Crystal record: CeB5C (P4mm)

CeB5C was modelled from LaB5C (P4mm; itself made from LaB6 by substitution) by replacing La by Ce.

VASP relaxed the cell in PBE, with PBE PAW potentials (B, C, Ce), a 520 eV cutoff, Gaussian smearing of 0.1 eV. A copy was also relaxed with the machine-learned potential MACE-MPA-0.

Computing times, on virtual CPUs of a shared server
Method | k-points | One run
PBE (VASP) | 10×10×10 | 76 s on 4 CPUs
MACE-MPA-0 | n/a | under 1 s on 1 CPU
One run is the wall time to compute the 7-atom cell from scratch, at fixed geometry with those k-points, plus any analysis of its bands, orbitals and charges, which differs between methods.

The density of states is a broadened average over interpolated bands, and can be 20% or more from the value at the Fermi level itself. The formation energy's elemental references include diamond-cubic C. PBE: Without U the 4f levels lie too near the Fermi level. The spins were started parallel, and another order may lie lower.

The crystal is tetragonal (P4mm). Its primitive cell in POSCAR format:
CeB5C
1.0
4.1289 0 0
0 -4.1289 0
0 0 -3.915
B C Ce
5 1 1
Direct
0.8028 0.5 0.5014
0.1972 0.5 0.5014
0.5 0.5 0.1823
0.5 0.8028 0.5014
0.5 0.1972 0.5014
0.5 0.5 0.7897
0 0 0.0224

At 0 K, MACE-MPA-0 finds no imaginary vibration in a supercell of 56 atoms.

Property | PBE | MACE-MPA-0
Formation energy (eV/atom) | −0.321 | −0.441
Spin moment per atom (μB) | 0.04 | n/a
Volume per atom (Å³) | 9.53 | 9.51
Bulk modulus (GPa) | n/a | 214
Density of states at E_F (states/eV per atom) | 0.69 | n/a

It has no band gap in PBE, and the states at the Fermi level are mainly Ce f.